Relaxed structures: Pd3CuIn2

In Pd3CuIn2, every In atom was replaced by Zn, Ga or Sn. Each began in the structure of Pd3CuIn2, and the atoms and the lattice relaxed within its symmetry.

Pd3CuIn2 (P4/mmm), relaxed in LDA (GPAW):
{"group": "P4/mmm", "cell": {"a": 3.233, "c": 8.736}, "sites": [["Cu", "1d", 0.5, 0.5, 0.5], ["In", "2h", 0.5, 0.5, 0.1815], ["Pd", "1a", 0, 0, 0], ["Pd", "2g", 0, 0, 0.3463]]}

Pd3CuIn2 (P4/mmm), relaxed in LAK (VASP):
{"group": "P4/mmm", "cell": {"a": 3.354, "c": 9.217}, "sites": [["Cu", "1d", 0.5, 0.5, 0.5], ["In", "2h", 0.5, 0.5, 0.1813], ["Pd", "1a", 0, 0, 0], ["Pd", "2g", 0, 0, 0.3459]]}

Pd3CuIn2 (P4/mmm), relaxed in r2SCAN-L (VASP):
{"group": "P4/mmm", "cell": {"a": 3.304, "c": 9.013}, "sites": [["Cu", "1d", 0.5, 0.5, 0.5], ["In", "2h", 0.5, 0.5, 0.1814], ["Pd", "1a", 0, 0, 0], ["Pd", "2g", 0, 0, 0.3463]]}

Pd3CuIn2 (P4/mmm), relaxed in HSE06 (our DFT code):
{"group": "P4/mmm", "cell": {"a": 3.32, "c": 8.798}, "sites": [["Cu", "1d", 0.5, 0.5, 0.5], ["In", "2h", 0.5, 0.5, 0.1815], ["Pd", "1a", 0, 0, 0], ["Pd", "2g", 0, 0, 0.3425]]}

Pd3CuIn2 (P4/mmm), relaxed in HSE12s (our DFT code):
{"group": "P4/mmm", "cell": {"a": 3.215, "c": 9.348}, "sites": [["Cu", "1d", 0.5, 0.5, 0.5], ["In", "2h", 0.5, 0.5, 0.1798], ["Pd", "1a", 0, 0, 0], ["Pd", "2g", 0, 0, 0.3461]]}

Pd3CuZn2 (P4/mmm), relaxed in LDA (GPAW):
{"group": "P4/mmm", "cell": {"a": 2.989, "c": 8.731}, "sites": [["Cu", "1d", 0.5, 0.5, 0.5], ["Pd", "1a", 0, 0, 0], ["Pd", "2g", 0, 0, 0.3345], ["Zn", "2h", 0.5, 0.5, 0.1718]]}

Pd3CuZn2 (P4/mmm), relaxed in LAK (VASP):
{"group": "P4/mmm", "cell": {"a": 3.121, "c": 9.083}, "sites": [["Cu", "1d", 0.5, 0.5, 0.5], ["Pd", "1a", 0, 0, 0], ["Pd", "2g", 0, 0, 0.3336], ["Zn", "2h", 0.5, 0.5, 0.1717]]}

Pd3CuZn2 (P4/mmm), relaxed in r2SCAN-L (VASP):
{"group": "P4/mmm", "cell": {"a": 3.068, "c": 8.93}, "sites": [["Cu", "1d", 0.5, 0.5, 0.5], ["Pd", "1a", 0, 0, 0], ["Pd", "2g", 0, 0, 0.3344], ["Zn", "2h", 0.5, 0.5, 0.1718]]}

Pd3CuZn2 (P4/mmm), relaxed in HSE06 (our DFT code):
{"group": "P4/mmm", "cell": {"a": 3.048, "c": 8.976}, "sites": [["Cu", "1d", 0.5, 0.5, 0.5], ["Pd", "1a", 0, 0, 0], ["Pd", "2g", 0, 0, 0.3335], ["Zn", "2h", 0.5, 0.5, 0.1724]]}

Pd3CuZn2 (P4/mmm), relaxed in HSE12s (our DFT code):
{"group": "P4/mmm", "cell": {"a": 3.054, "c": 8.953}, "sites": [["Cu", "1d", 0.5, 0.5, 0.5], ["Pd", "1a", 0, 0, 0], ["Pd", "2g", 0, 0, 0.333], ["Zn", "2h", 0.5, 0.5, 0.1723]]}

Pd3CuGa2 (P4/mmm), relaxed in LDA (GPAW):
{"group": "P4/mmm", "cell": {"a": 3.102, "c": 8.379}, "sites": [["Cu", "1d", 0.5, 0.5, 0.5], ["Ga", "2h", 0.5, 0.5, 0.1776], ["Pd", "1a", 0, 0, 0], ["Pd", "2g", 0, 0, 0.3331]]}

Pd3CuGa2 (P4/mmm), relaxed in LAK (VASP):
{"group": "P4/mmm", "cell": {"a": 3.189, "c": 8.811}, "sites": [["Cu", "1d", 0.5, 0.5, 0.5], ["Ga", "2h", 0.5, 0.5, 0.1742], ["Pd", "1a", 0, 0, 0], ["Pd", "2g", 0, 0, 0.3302]]}

Pd3CuGa2 (P4/mmm), relaxed in r2SCAN-L (VASP):
{"group": "P4/mmm", "cell": {"a": 3.164, "c": 8.573}, "sites": [["Cu", "1d", 0.5, 0.5, 0.5], ["Ga", "2h", 0.5, 0.5, 0.1767], ["Pd", "1a", 0, 0, 0], ["Pd", "2g", 0, 0, 0.332]]}

Pd3CuGa2 (P4/mmm), relaxed in HSE12s (our DFT code):
{"group": "P4/mmm", "cell": {"a": 3.145, "c": 8.566}, "sites": [["Cu", "1d", 0.5, 0.5, 0.5], ["Ga", "2h", 0.5, 0.5, 0.1766], ["Pd", "1a", 0, 0, 0], ["Pd", "2g", 0, 0, 0.3292]]}

Pd3CuSn2 (P4/mmm), relaxed in PBEsol (our DFT code):
{"group": "P4/mmm", "cell": {"a": 3.298, "c": 8.946}, "sites": [["Cu", "1d", 0.5, 0.5, 0.5], ["Pd", "1a", 0, 0, 0], ["Pd", "2g", 0, 0, 0.3463], ["Sn", "2h", 0.5, 0.5, 0.1863]]}

Pd3CuSn2 (P4/mmm), relaxed in LDA (GPAW):
{"group": "P4/mmm", "cell": {"a": 3.274, "c": 8.824}, "sites": [["Cu", "1d", 0.5, 0.5, 0.5], ["Pd", "1a", 0, 0, 0], ["Pd", "2g", 0, 0, 0.3463], ["Sn", "2h", 0.5, 0.5, 0.1866]]}

Pd3CuSn2 (P4/mmm), relaxed in LAK (VASP):
{"group": "P4/mmm", "cell": {"a": 3.397, "c": 9.223}, "sites": [["Cu", "1d", 0.5, 0.5, 0.5], ["Pd", "1a", 0, 0, 0], ["Pd", "2g", 0, 0, 0.3439], ["Sn", "2h", 0.5, 0.5, 0.1871]]}

Pd3CuSn2 (P4/mmm), relaxed in r2SCAN-L (VASP):
{"group": "P4/mmm", "cell": {"a": 3.351, "c": 9.054}, "sites": [["Cu", "1d", 0.5, 0.5, 0.5], ["Pd", "1a", 0, 0, 0], ["Pd", "2g", 0, 0, 0.3459], ["Sn", "2h", 0.5, 0.5, 0.1867]]}

Pd3CuSn2 (P4/mmm), relaxed in HSE06 (our DFT code):
{"group": "P4/mmm", "cell": {"a": 3.325, "c": 8.998}, "sites": [["Cu", "1d", 0.5, 0.5, 0.5], ["Pd", "1a", 0, 0, 0], ["Pd", "2g", 0, 0, 0.3421], ["Sn", "2h", 0.5, 0.5, 0.1856]]}

Pd3CuSn2 (P4/mmm), relaxed in HSE12s (our DFT code):
{"group": "P4/mmm", "cell": {"a": 3.322, "c": 8.998}, "sites": [["Cu", "1d", 0.5, 0.5, 0.5], ["Pd", "1a", 0, 0, 0], ["Pd", "2g", 0, 0, 0.3409], ["Sn", "2h", 0.5, 0.5, 0.1852]]}
